Relaxed structures: Sn2PbSi5

A uniaxial stress strained Sn2PbSi5 along [001]. Positive strain is tensile. The atoms and the rest of the lattice relaxed, so that the only stress is the imposed one.

Sn2PbSi5 (P-42m), relaxed in vdW-DF3-opt1 (Quantum ESPRESSO):
{"group": "P-42m", "cell": {"a": 5.92, "c": 5.889}, "sites": [["Pb", "1a", 0, 0, 0], ["Si", "1d", 0.5, 0.5, 0], ["Si", "4n", 0.2666, 0.2666, 0.7598], ["Sn", "2f", 0, 0.5, 0.5]]}

Sn2PbSi5 (P-42m), relaxed in r2SCAN+SOC (our DFT code):
{"group": "P-42m", "cell": {"a": 5.911, "c": 5.886}, "sites": [["Pb", "1a", 0, 0, 0], ["Si", "1d", 0.5, 0.5, 0], ["Si", "4n", 0.2662, 0.2662, 0.7601], ["Sn", "2f", 0, 0.5, 0.5]]}

Sn2PbSi5 (P-42m), -0.75% uniaxial strain along [001], relaxed in r2SCAN (our DFT code):
{"group": "P-42m", "cell": {"a": 5.93, "c": 5.846}, "sites": [["Pb", "1a", 0, 0, 0], ["Si", "1d", 0.5, 0.5, 0], ["Si", "4n", 0.2665, 0.2665, 0.7599], ["Sn", "2f", 0, 0.5, 0.5]]}

Sn2PbSi5 (P-42m), -0.75% uniaxial strain along [001], relaxed in PBEsol (our DFT code):
{"group": "P-42m", "cell": {"a": 5.913, "c": 5.826}, "sites": [["Pb", "1a", 0, 0, 0], ["Si", "1d", 0.5, 0.5, 0], ["Si", "4n", 0.2667, 0.2667, 0.76], ["Sn", "2f", 0, 0.5, 0.5]]}

Sn2PbSi5 (P-42m), -0.75% uniaxial strain along [001], relaxed in vdW-DF3-opt1 (Quantum ESPRESSO):
{"group": "P-42m", "cell": {"a": 5.934, "c": 5.845}, "sites": [["Pb", "1a", 0, 0, 0], ["Si", "1d", 0.5, 0.5, 0], ["Si", "4n", 0.2666, 0.2666, 0.7599], ["Sn", "2f", 0, 0.5, 0.5]]}

Sn2PbSi5 (P-42m), -0.75% uniaxial strain along [001], relaxed in r2SCAN+SOC (our DFT code):
{"group": "P-42m", "cell": {"a": 5.924, "c": 5.841}, "sites": [["Pb", "1a", 0, 0, 0], ["Si", "1d", 0.5, 0.5, 0], ["Si", "4n", 0.2662, 0.2662, 0.7601], ["Sn", "2f", 0, 0.5, 0.5]]}

Sn2PbSi5 (P-42m), -0.75% uniaxial strain along [001], relaxed in HSE06 (our DFT code):
{"group": "P-42m", "cell": {"a": 5.917, "c": 5.839}, "sites": [["Pb", "1a", 0, 0, 0], ["Si", "1d", 0.5, 0.5, 0], ["Si", "4n", 0.2661, 0.2661, 0.7599], ["Sn", "2f", 0, 0.5, 0.5]]}

Sn2PbSi5 (P-42m), -1.5% uniaxial strain along [001], relaxed in r2SCAN (our DFT code):
{"group": "P-42m", "cell": {"a": 5.944, "c": 5.802}, "sites": [["Pb", "1a", 0, 0, 0], ["Si", "1d", 0.5, 0.5, 0], ["Si", "4n", 0.2666, 0.2666, 0.7599], ["Sn", "2f", 0, 0.5, 0.5]]}

Sn2PbSi5 (P-42m), -1.5% uniaxial strain along [001], relaxed in PBEsol (our DFT code):
{"group": "P-42m", "cell": {"a": 5.928, "c": 5.782}, "sites": [["Pb", "1a", 0, 0, 0], ["Si", "1d", 0.5, 0.5, 0], ["Si", "4n", 0.2668, 0.2668, 0.76], ["Sn", "2f", 0, 0.5, 0.5]]}

Sn2PbSi5 (P-42m), -1.5% uniaxial strain along [001], relaxed in vdW-DF3-opt1 (Quantum ESPRESSO):
{"group": "P-42m", "cell": {"a": 5.949, "c": 5.801}, "sites": [["Pb", "1a", 0, 0, 0], ["Si", "1d", 0.5, 0.5, 0], ["Si", "4n", 0.2666, 0.2666, 0.7599], ["Sn", "2f", 0, 0.5, 0.5]]}

Sn2PbSi5 (P-42m), -1.5% uniaxial strain along [001], relaxed in r2SCAN+SOC (our DFT code):
{"group": "P-42m", "cell": {"a": 5.938, "c": 5.797}, "sites": [["Pb", "1a", 0, 0, 0], ["Si", "1d", 0.5, 0.5, 0], ["Si", "4n", 0.2662, 0.2662, 0.7602], ["Sn", "2f", 0, 0.5, 0.5]]}

Sn2PbSi5 (P-42m), -1.5% uniaxial strain along [001], relaxed in HSE06 (our DFT code):
{"group": "P-42m", "cell": {"a": 5.931, "c": 5.795}, "sites": [["Pb", "1a", 0, 0, 0], ["Si", "1d", 0.5, 0.5, 0], ["Si", "4n", 0.2661, 0.2661, 0.76], ["Sn", "2f", 0, 0.5, 0.5]]}

Sn2PbSi5 (P-42m), -2.25% uniaxial strain along [001], relaxed in r2SCAN (our DFT code):
{"group": "P-42m", "cell": {"a": 5.958, "c": 5.758}, "sites": [["Pb", "1a", 0, 0, 0], ["Si", "1d", 0.5, 0.5, 0], ["Si", "4n", 0.2666, 0.2666, 0.76], ["Sn", "2f", 0, 0.5, 0.5]]}

Sn2PbSi5 (P-42m), -2.25% uniaxial strain along [001], relaxed in PBEsol (our DFT code):
{"group": "P-42m", "cell": {"a": 5.943, "c": 5.738}, "sites": [["Pb", "1a", 0, 0, 0], ["Si", "1d", 0.5, 0.5, 0], ["Si", "4n", 0.2668, 0.2668, 0.7601], ["Sn", "2f", 0, 0.5, 0.5]]}

Sn2PbSi5 (P-42m), -2.25% uniaxial strain along [001], relaxed in vdW-DF3-opt1 (Quantum ESPRESSO):
{"group": "P-42m", "cell": {"a": 5.964, "c": 5.757}, "sites": [["Pb", "1a", 0, 0, 0], ["Si", "1d", 0.5, 0.5, 0], ["Si", "4n", 0.2667, 0.2667, 0.76], ["Sn", "2f", 0, 0.5, 0.5]]}

Sn2PbSi5 (P-42m), -2.25% uniaxial strain along [001], relaxed in r2SCAN+SOC (our DFT code):
{"group": "P-42m", "cell": {"a": 5.952, "c": 5.753}, "sites": [["Pb", "1a", 0, 0, 0], ["Si", "1d", 0.5, 0.5, 0], ["Si", "4n", 0.2662, 0.2662, 0.7602], ["Sn", "2f", 0, 0.5, 0.5]]}

Sn2PbSi5 (P-42m), -2.25% uniaxial strain along [001], relaxed in HSE06 (our DFT code):
{"group": "P-42m", "cell": {"a": 5.945, "c": 5.751}, "sites": [["Pb", "1a", 0, 0, 0], ["Si", "1d", 0.5, 0.5, 0], ["Si", "4n", 0.2661, 0.2661, 0.76], ["Sn", "2f", 0, 0.5, 0.5]]}

Sn2PbSi5 (P-42m), -2.25% uniaxial strain along [001], relaxed in LDA (CP2K):
{"group": "P-42m", "cell": {"a": 5.854, "c": 5.669}, "sites": [["Pb", "1a", 0, 0, 0], ["Si", "1d", 0.5, 0.5, 0], ["Si", "4n", 0.2647, 0.2647, 0.7597], ["Sn", "2f", 0, 0.5, 0.5]]}

Sn2PbSi5 (P-42m), -2.25% uniaxial strain along [001], other dimensions held, relaxed in r2SCAN (our DFT code):
{"group": "P-42m", "cell": {"a": 5.917, "c": 5.758}, "sites": [["Pb", "1a", 0, 0, 0], ["Si", "1d", 0.5, 0.5, 0], ["Si", "4n", 0.2666, 0.2666, 0.76], ["Sn", "2f", 0, 0.5, 0.5]]}

Sn2PbSi5 (P-42m), -2.25% uniaxial strain along [001], other dimensions held, relaxed in PBEsol (our DFT code):
{"group": "P-42m", "cell": {"a": 5.899, "c": 5.738}, "sites": [["Pb", "1a", 0, 0, 0], ["Si", "1d", 0.5, 0.5, 0], ["Si", "4n", 0.2668, 0.2668, 0.7601], ["Sn", "2f", 0, 0.5, 0.5]]}

Sn2PbSi5 (P-42m), -2.25% uniaxial strain along [001], other dimensions held, relaxed in vdW-DF3-opt1 (Quantum ESPRESSO):
{"group": "P-42m", "cell": {"a": 5.92, "c": 5.757}, "sites": [["Pb", "1a", 0, 0, 0], ["Si", "1d", 0.5, 0.5, 0], ["Si", "4n", 0.2667, 0.2667, 0.76], ["Sn", "2f", 0, 0.5, 0.5]]}

Sn2PbSi5 (P-42m), -2.25% uniaxial strain along [001], other dimensions held, relaxed in r2SCAN+SOC (our DFT code):
{"group": "P-42m", "cell": {"a": 5.911, "c": 5.753}, "sites": [["Pb", "1a", 0, 0, 0], ["Si", "1d", 0.5, 0.5, 0], ["Si", "4n", 0.2663, 0.2663, 0.7603], ["Sn", "2f", 0, 0.5, 0.5]]}

Sn2PbSi5 (P-42m), -2.25% uniaxial strain along [001], other dimensions held, relaxed in HSE06 (our DFT code):
{"group": "P-42m", "cell": {"a": 5.904, "c": 5.751}, "sites": [["Pb", "1a", 0, 0, 0], ["Si", "1d", 0.5, 0.5, 0], ["Si", "4n", 0.2661, 0.2661, 0.7601], ["Sn", "2f", 0, 0.5, 0.5]]}
